Relaxed structures: LiOsO3

Films of LiOsO3 with (11-20) faces were cut to different thicknesses. Each has the bulk's composition, and bare surfaces. Indices refer to the conventional cell of the ordered crystal (R3c). The in-plane lattice was held at the bulk's, and all atoms relaxed.

The (11-20) surface of LiOsO3 (R3c), 5.0 Å film, relaxed in PBEsol (VASP):
20
Lattice="7.311 0.0003 0 -0.3488 5.2799 0 0 0 17.4045" pbc="T T F"
O 0.397 3.819 6.23
O 3.043 1.239 6.452
O 5.234 2.7 6.973
Li 5.13 0.519 7.055
Li 1.69 5.049 7.171
Os 7.091 2.817 7.542
Os 3.427 2.594 7.57
O 3.702 4.534 8.085
O 6.698 1.019 8.236
O 1.608 2.698 8.244
O 1.782 0.058 9.16
O 6.524 3.659 9.169
O 3.876 1.894 9.32
Os 3.253 5.234 9.835
Os 7.266 0.177 9.863
Li 1.864 2.409 10.233
Li 4.956 3.159 10.349
O 5.409 0.06 10.432
O 2.869 3.879 10.953
O 0.572 1.179 11.175

The (11-20) surface of LiOsO3 (R3c), 7.6 Å film, relaxed in PBEsol (VASP):
30
Lattice="7.311 0.0003 0 -0.3488 5.2799 0 0 0 19.9267" pbc="T T F"
O 0.3 3.611 6.087
O 2.761 1.4 6.361
O 5.258 2.482 7.008
Li 1.598 0.038 7.275
Li 5.318 0.318 7.354
Os 3.427 2.536 7.55
Os 7.113 2.705 7.498
O 7.026 0.819 8.042
O 1.63 2.834 8.201
O 3.879 4.376 8.346
O 6.66 3.619 9.077
O 3.991 1.803 9.226
O 1.892 0.075 9.352
Os 0.044 0.068 9.934
Li 5.004 3.24 9.924
Os 3.7 0.068 9.993
Li 1.349 3.239 10.003
O 5.547 0.075 10.575
O 0.335 1.802 10.701
O 3.004 3.618 10.85
O 0.224 4.376 11.581
O 5.286 2.835 11.726
O 3.371 0.819 11.885
Os 7.083 2.536 12.377
Os 3.458 2.704 12.429
Li 1.663 0.318 12.573
Li 5.254 0.038 12.652
O 1.603 2.482 12.919
O 6.416 1.4 13.566
O 3.955 3.611 13.839

The (11-20) surface of LiOsO3 (R3c), 10.1 Å film, relaxed in PBEsol (VASP):
40
Lattice="7.311 0.0003 0 -0.3488 5.2799 0 0 0 22.449" pbc="T T F"
O 0.361 3.692 6.164
O 2.801 1.433 6.302
O 5.278 2.543 6.968
Li 1.533 0.111 7.229
Li 5.286 0.358 7.408
Os 3.436 2.545 7.528
Os 7.108 2.719 7.51
O 6.964 0.831 8.109
O 1.635 2.72 8.227
O 3.832 4.356 8.276
O 4.066 1.685 9.096
O 6.635 3.59 9.11
O 1.855 0.007 9.256
Os 0.054 0.043 9.956
Os 3.651 0.009 9.953
Li 1.379 3.086 10.03
Li 5.008 3.11 10.083
O 5.514 0 10.536
O 3.012 3.582 10.834
O 0.371 1.716 10.854
O 3.186 0.942 11.615
O 0.197 4.356 11.595
O 5.339 2.64 11.913
Li 1.553 0.446 12.419
Li 5.182 0.47 12.366
Os 3.476 2.649 12.496
Os -0.121 2.683 12.493
O 1.681 2.647 13.193
O 6.809 0.95 13.338
O 3.892 4.325 13.353
O 1.81 0.08 14.222
O 4.006 1.716 14.173
O 6.79 3.471 14.34
Os 7.282 0.079 14.939
Os 3.262 5.185 14.921
Li 5.111 2.998 15.041
Li 1.358 2.751 15.22
O 5.104 5.183 15.481
O 2.627 4.073 16.147
O 0.535 1.052 16.285
